Relaxed structures: MgSn2ZnO4

In MgSn2ZnO4, every Mg atom was replaced by Ca, Cu or Cd. Each began in the structure of MgSn2ZnO4, and the atoms and the lattice relaxed within its symmetry.

MgSn2ZnO4 (P4mm), unstable to distortion according to a learned potential, relaxed in r2SCAN+rVV10:
{"group": "P4mm", "cell": {"a": 3.845, "c": 7.804}, "sites": [["Mg", "1a", 0, 0, 0.119], ["O", "2c", 0, 0.5, 0.0534], ["O", "2c", 0, 0.5, 0.4452], ["Sn", "1a", 0, 0, 0.5929], ["Sn", "1b", 0.5, 0.5, 0.9122], ["Zn", "1b", 0.5, 0.5, 0.3787]]}

MgSn2ZnO4 (P4mm), unstable to distortion according to a learned potential, relaxed in rVV10:
{"group": "P4mm", "cell": {"a": 3.917, "c": 8.103}, "sites": [["Mg", "1a", 0, 0, 0.117], ["O", "2c", 0, 0.5, 0.056], ["O", "2c", 0, 0.5, 0.4447], ["Sn", "1a", 0, 0, 0.5894], ["Sn", "1b", 0.5, 0.5, 0.9158], ["Zn", "1b", 0.5, 0.5, 0.3765]]}

CaSn2ZnO4 (P4mm), unstable to distortion according to a learned potential, relaxed in r2SCAN+rVV10:
{"group": "P4mm", "cell": {"a": 3.922, "c": 7.675}, "sites": [["Ca", "1a", 0, 0, 0.1665], ["O", "2c", 0, 0.5, 0.0227], ["O", "2c", 0, 0.5, 0.4358], ["Sn", "1a", 0, 0, 0.6049], ["Sn", "1b", 0.5, 0.5, 0.9002], ["Zn", "1b", 0.5, 0.5, 0.4114]]}

CaSn2ZnO4 (P4mm), unstable to distortion according to a learned potential, relaxed in rVV10:
{"group": "P4mm", "cell": {"a": 3.998, "c": 7.918}, "sites": [["Ca", "1a", 0, 0, 0.1639], ["O", "2c", 0, 0.5, 0.0291], ["O", "2c", 0, 0.5, 0.4366], ["Sn", "1a", 0, 0, 0.6016], ["Sn", "1b", 0.5, 0.5, 0.905], ["Zn", "1b", 0.5, 0.5, 0.398]]}

CuSn2ZnO4 (P4mm), unstable to distortion according to a learned potential, relaxed in r2SCAN+rVV10:
{"group": "P4mm", "cell": {"a": 3.805, "c": 7.794}, "sites": [["Cu", "1a", 0, 0, 0.1029], ["O", "2c", 0, 0.5, 0.0606], ["O", "2c", 0, 0.5, 0.4528], ["Sn", "1a", 0, 0, 0.5909], ["Sn", "1b", 0.5, 0.5, 0.9083], ["Zn", "1b", 0.5, 0.5, 0.3711]]}

CuSn2ZnO4 (P4mm), unstable to distortion according to a learned potential, relaxed in rVV10:
{"group": "P4mm", "cell": {"a": 3.883, "c": 8.145}, "sites": [["Cu", "1a", 0, 0, 0.104], ["O", "2c", 0, 0.5, 0.0599], ["O", "2c", 0, 0.5, 0.4518], ["Sn", "1a", 0, 0, 0.588], ["Sn", "1b", 0.5, 0.5, 0.9109], ["Zn", "1b", 0.5, 0.5, 0.3737]]}

CdSn2ZnO4 (P4mm), unstable to distortion according to a learned potential, relaxed in r2SCAN+rVV10:
{"group": "P4mm", "cell": {"a": 3.902, "c": 7.809}, "sites": [["Cd", "1a", 0, 0, 0.1649], ["O", "2c", 0, 0.5, 0.0322], ["O", "2c", 0, 0.5, 0.4403], ["Sn", "1a", 0, 0, 0.5961], ["Sn", "1b", 0.5, 0.5, 0.904], ["Zn", "1b", 0.5, 0.5, 0.3901]]}

CdSn2ZnO4 (P4mm), unstable to distortion according to a learned potential, relaxed in rVV10:
{"group": "P4mm", "cell": {"a": 3.989, "c": 8.115}, "sites": [["Cd", "1a", 0, 0, 0.1588], ["O", "2c", 0, 0.5, 0.0334], ["O", "2c", 0, 0.5, 0.4431], ["Sn", "1a", 0, 0, 0.5928], ["Sn", "1b", 0.5, 0.5, 0.906], ["Zn", "1b", 0.5, 0.5, 0.3894]]}

CdSn2ZnO4 (P4mm), held on the lattice of MgSn2ZnO4, relaxed in r2SCAN+rVV10:
{"group": "P4mm", "cell": {"a": 3.845, "c": 7.803}, "sites": [["Cd", "1a", 0, 0, 0.1704], ["O", "2c", 0, 0.5, 0.0325], ["O", "2c", 0, 0.5, 0.4401], ["Sn", "1a", 0, 0, 0.599], ["Sn", "1b", 0.5, 0.5, 0.9024], ["Zn", "1b", 0.5, 0.5, 0.383]]}

CdSn2ZnO4 (P4mm), held on the lattice of MgSn2ZnO4, relaxed in rVV10:
{"group": "P4mm", "cell": {"a": 3.917, "c": 8.1}, "sites": [["Cd", "1a", 0, 0, 0.1655], ["O", "2c", 0, 0.5, 0.0333], ["O", "2c", 0, 0.5, 0.4427], ["Sn", "1a", 0, 0, 0.5964], ["Sn", "1b", 0.5, 0.5, 0.9036], ["Zn", "1b", 0.5, 0.5, 0.3824]]}
